Relaxed structures: HfSi2N4

A uniaxial stress strained HfSi2N4 along [010]. Positive strain is tensile. Indices refer to the conventional cell of the ordered crystal (Pm). The atoms and the rest of the lattice relaxed, so that the only stress is the imposed one.

HfSi2N4 (Pm), -1% uniaxial strain along [010], relaxed in LDA (VASP):
{"group": "Pm", "cell": {"a": 7.707, "b": 3.013, "c": 7.779, "beta": 114.13}, "sites": [["Hf", "1a", 0.1506, 0, 0.4315], ["Hf", "1b", 0.4132, 0.5, 0.2332], ["N", "1a", 0.3543, 0, 0.7067], ["N", "1a", 0.3723, 0, 0.3661], ["N", "1a", 0.6923, 0, 0.0233], ["N", "1a", 0.9745, 0, 0.6384], ["N", "1b", 0.012, 0.5, 0.2725], ["N", "1b", 0.2408, 0.5, 0.9478], ["N", "1b", 0.6814, 0.5, 0.7052], ["N", "1b", 0.7006, 0.5, 0.3393], ["Si", "1a", 0.2125, 0, 0.8274], ["Si", "1a", 0.5962, 0, 0.7733], ["Si", "1b", 0.7714, 0.5, 0.1555], ["Si", "1b", 0.8281, 0.5, 0.5799]]}

HfSi2N4 (Pm), -2% uniaxial strain along [010], relaxed in LDA (VASP):
{"group": "Pm", "cell": {"a": 7.721, "b": 2.983, "c": 7.79, "beta": 114.03}, "sites": [["Hf", "1a", 0.1509, 0, 0.4317], ["Hf", "1b", 0.4145, 0.5, 0.2327], ["N", "1a", 0.3543, 0, 0.7065], ["N", "1a", 0.3724, 0, 0.3665], ["N", "1a", 0.6905, 0, 0.0229], ["N", "1a", 0.9754, 0, 0.6383], ["N", "1b", 0.0108, 0.5, 0.2716], ["N", "1b", 0.2406, 0.5, 0.9485], ["N", "1b", 0.6818, 0.5, 0.705], ["N", "1b", 0.7012, 0.5, 0.34], ["Si", "1a", 0.2127, 0, 0.8272], ["Si", "1a", 0.5956, 0, 0.7732], ["Si", "1b", 0.771, 0.5, 0.1559], ["Si", "1b", 0.8283, 0.5, 0.5799]]}

HfSi2N4 (Pm), -3% uniaxial strain along [010], relaxed in LDA (VASP):
{"group": "Pm", "cell": {"a": 7.735, "b": 2.952, "c": 7.8, "beta": 113.93}, "sites": [["Hf", "1a", 0.1513, 0, 0.432], ["Hf", "1b", 0.4158, 0.5, 0.2323], ["N", "1a", 0.3542, 0, 0.7064], ["N", "1a", 0.3724, 0, 0.367], ["N", "1a", 0.6887, 0, 0.0225], ["N", "1a", 0.9763, 0, 0.6381], ["N", "1b", 0.0098, 0.5, 0.2708], ["N", "1b", 0.2404, 0.5, 0.9493], ["N", "1b", 0.6821, 0.5, 0.7049], ["N", "1b", 0.7017, 0.5, 0.3407], ["Si", "1a", 0.2129, 0, 0.8269], ["Si", "1a", 0.5951, 0, 0.7731], ["Si", "1b", 0.7707, 0.5, 0.1563], ["Si", "1b", 0.8286, 0.5, 0.5798]]}

HfSi2N4 (Pm), -3% uniaxial strain along [010], other dimensions held, relaxed in LDA (VASP):
{"group": "Pm", "cell": {"a": 7.688, "b": 2.952, "c": 7.766, "beta": 114.21}, "sites": [["Hf", "1a", 0.1498, 0, 0.432], ["Hf", "1b", 0.4143, 0.5, 0.2349], ["N", "1a", 0.3538, 0, 0.7075], ["N", "1a", 0.3759, 0, 0.3731], ["N", "1a", 0.6888, 0, 0.0211], ["N", "1a", 0.976, 0, 0.6375], ["N", "1b", 0.0116, 0.5, 0.2669], ["N", "1b", 0.2391, 0.5, 0.9506], ["N", "1b", 0.6823, 0.5, 0.7042], ["N", "1b", 0.7018, 0.5, 0.3389], ["Si", "1a", 0.2128, 0, 0.8284], ["Si", "1a", 0.595, 0, 0.7717], ["Si", "1b", 0.7704, 0.5, 0.154], ["Si", "1b", 0.8283, 0.5, 0.5792]]}
